Relaxed structures: MnFePtNi9

Biaxial strain was applied to MnFePtNi9 in the (001) plane. Positive strain is tensile. The atoms and the rest of the lattice relaxed, so that the only stress is the imposed one.

MnFePtNi9 (P4mm), spin-polarized, relaxed in PBEsol (VASP):
{"group": "P4mm", "cell": {"a": 3.537, "c": 10.594}, "sites": [["Fe", "1a", 0, 0, 0.3361], ["Mn", "1a", 0, 0, 0.6629], ["Ni", "1b", 0.5, 0.5, 0.0012], ["Ni", "1b", 0.5, 0.5, 0.3364], ["Ni", "1b", 0.5, 0.5, 0.6622], ["Ni", "2c", 0, 0.5, 0.176], ["Ni", "2c", 0, 0.5, 0.497], ["Ni", "2c", 0, 0.5, 0.827], ["Pt", "1a", 0, 0, 0.0012]]}

MnFePtNi9 (P4mm), -1.2% biaxial strain in the (001) plane, spin-polarized, relaxed in PBEsol (VASP):
{"group": "P4mm", "cell": {"a": 3.494, "c": 10.743}, "sites": [["Fe", "1a", 0, 0, 0.336], ["Mn", "1a", 0, 0, 0.6629], ["Ni", "1b", 0.5, 0.5, 0.0012], ["Ni", "1b", 0.5, 0.5, 0.3364], ["Ni", "1b", 0.5, 0.5, 0.6622], ["Ni", "2c", 0, 0.5, 0.1759], ["Ni", "2c", 0, 0.5, 0.4971], ["Ni", "2c", 0, 0.5, 0.8271], ["Pt", "1a", 0, 0, 0.0012]]}

MnFePtNi9 (P4mm), -2.4% biaxial strain in the (001) plane, spin-polarized, relaxed in PBEsol (VASP):
{"group": "P4mm", "cell": {"a": 3.452, "c": 10.884}, "sites": [["Fe", "1a", 0, 0, 0.336], ["Mn", "1a", 0, 0, 0.663], ["Ni", "1b", 0.5, 0.5, 0.0011], ["Ni", "1b", 0.5, 0.5, 0.3364], ["Ni", "1b", 0.5, 0.5, 0.6622], ["Ni", "2c", 0, 0.5, 0.1758], ["Ni", "2c", 0, 0.5, 0.4972], ["Ni", "2c", 0, 0.5, 0.827], ["Pt", "1a", 0, 0, 0.0012]]}

MnFePtNi9 (P4mm), -3.6% biaxial strain in the (001) plane, spin-polarized, relaxed in PBEsol (VASP):
{"group": "P4mm", "cell": {"a": 3.41, "c": 11.023}, "sites": [["Fe", "1a", 0, 0, 0.3359], ["Mn", "1a", 0, 0, 0.6631], ["Ni", "1b", 0.5, 0.5, 0.001], ["Ni", "1b", 0.5, 0.5, 0.3364], ["Ni", "1b", 0.5, 0.5, 0.6623], ["Ni", "2c", 0, 0.5, 0.1758], ["Ni", "2c", 0, 0.5, 0.4974], ["Ni", "2c", 0, 0.5, 0.8269], ["Pt", "1a", 0, 0, 0.0012]]}

MnFePtNi9 (P4mm), -3.6% biaxial strain in the (001) plane, other dimensions held, spin-polarized, relaxed in PBEsol (VASP):
{"group": "P4mm", "cell": {"a": 3.41, "c": 10.594}, "sites": [["Fe", "1a", 0, 0, 0.3362], ["Mn", "1a", 0, 0, 0.6633], ["Ni", "1b", 0.5, 0.5, 0.0009], ["Ni", "1b", 0.5, 0.5, 0.3371], ["Ni", "1b", 0.5, 0.5, 0.662], ["Ni", "2c", 0, 0.5, 0.1763], ["Ni", "2c", 0, 0.5, 0.4982], ["Ni", "2c", 0, 0.5, 0.8255], ["Pt", "1a", 0, 0, 0.0006]]}
